Relaxed structures: Pd2Si

One point defect at a time was put into Pd2Si: Si vacancy; Pd-on-Si antisite; Pd vacancy (9-fold site). The perfect cell has 24 atoms. Its lattice was held, and the atoms relaxed.

A neutral Si vacancy in Pd2Si (P4/nmm), 24-atom cell, relaxed in r2SCAN (VASP):
{"group": "I4mm", "cell": {"a": 7.518, "c": 12.437}, "sites": [["Pd", "2a", 0, 0, 0.1881], ["Pd", "2a", 0, 0, 0.6806], ["Pd", "4b", 0, 0.5, 0.1903], ["Pd", "8c", 0.2324, 0.2324, 0.8127], ["Pd", "8d", 0, 0.2471, 0.495], ["Pd", "8d", 0, 0.2505, 0.0047], ["Si", "2a", 0, 0, 0.8733], ["Si", "4b", 0, 0.5, 0.3763], ["Si", "8c", 0.2448, 0.2448, 0.6257]]}

A neutral Si vacancy in Pd2Si (P4/nmm), 24-atom cell, relaxed in PBEsol (VASP):
{"group": "I4mm", "cell": {"a": 7.441, "c": 12.422}, "sites": [["Pd", "2a", 0, 0, 0.1879], ["Pd", "2a", 0, 0, 0.6809], ["Pd", "4b", 0, 0.5, 0.1887], ["Pd", "8c", 0.2341, 0.2341, 0.8138], ["Pd", "8d", 0, 0.2469, 0.4948], ["Pd", "8d", 0, 0.2505, 0.0044], ["Si", "2a", 0, 0, 0.8729], ["Si", "4b", 0, 0.5, 0.375], ["Si", "8c", 0.2454, 0.2454, 0.6267]]}

A neutral Pd-on-Si antisite in Pd2Si (P4/nmm), 24-atom cell, relaxed in r2SCAN (VASP):
{"group": "I4mm", "cell": {"a": 7.518, "c": 12.437}, "sites": [["Pd", "2a", 0, 0, 0.1595], ["Pd", "2a", 0, 0, 0.3599], ["Pd", "2a", 0, 0, 0.6857], ["Pd", "4b", 0, 0.5, 0.1908], ["Pd", "8c", 0.2383, 0.2383, 0.8127], ["Pd", "8d", 0, 0.2512, 0.9951], ["Pd", "8d", 0, 0.2526, 0.5117], ["Si", "2a", 0, 0, 0.8705], ["Si", "4b", 0, 0.5, 0.376], ["Si", "8c", 0.2448, 0.2448, 0.1283]]}

A neutral Pd-on-Si antisite in Pd2Si (P4/nmm), 24-atom cell, relaxed in PBEsol (VASP):
{"group": "I4mm", "cell": {"a": 7.441, "c": 12.422}, "sites": [["Pd", "2a", 0, 0, 0.1604], ["Pd", "2a", 0, 0, 0.3597], ["Pd", "2a", 0, 0, 0.6851], ["Pd", "4b", 0, 0.5, 0.189], ["Pd", "8c", 0.2385, 0.2385, 0.8138], ["Pd", "8d", 0, 0.2512, 0.9955], ["Pd", "8d", 0, 0.252, 0.5107], ["Si", "2a", 0, 0, 0.8702], ["Si", "4b", 0, 0.5, 0.3747], ["Si", "8c", 0.2452, 0.2452, 0.1292]]}

A neutral Pd vacancy (9-fold site) in Pd2Si (P4/nmm), 24-atom cell, relaxed in r2SCAN (VASP):
{"group": "I4mm", "cell": {"a": 7.518, "c": 12.437}, "sites": [["Pd", "2a", 0, 0, 0.6883], ["Pd", "4b", 0, 0.5, 0.1879], ["Pd", "8c", 0.2485, 0.2485, 0.3135], ["Pd", "8d", 0, 0.2491, 0.4968], ["Pd", "8d", 0, 0.2499, 0.004], ["Si", "2a", 0, 0, 0.3621], ["Si", "2a", 0, 0, 0.8775], ["Si", "4b", 0, 0.5, 0.3731], ["Si", "8c", 0.2452, 0.2452, 0.6266]]}

A neutral Pd vacancy (9-fold site) in Pd2Si (P4/nmm), 24-atom cell, relaxed in PBEsol (VASP):
{"group": "I4mm", "cell": {"a": 7.441, "c": 12.422}, "sites": [["Pd", "2a", 0, 0, 0.6867], ["Pd", "4b", 0, 0.5, 0.1869], ["Pd", "8c", 0.2491, 0.2491, 0.8148], ["Pd", "8d", 0, 0.249, 0.4962], ["Pd", "8d", 0, 0.25, 0.0043], ["Si", "2a", 0, 0, 0.36], ["Si", "2a", 0, 0, 0.8764], ["Si", "4b", 0, 0.5, 0.3722], ["Si", "8c", 0.2451, 0.2451, 0.6277]]}
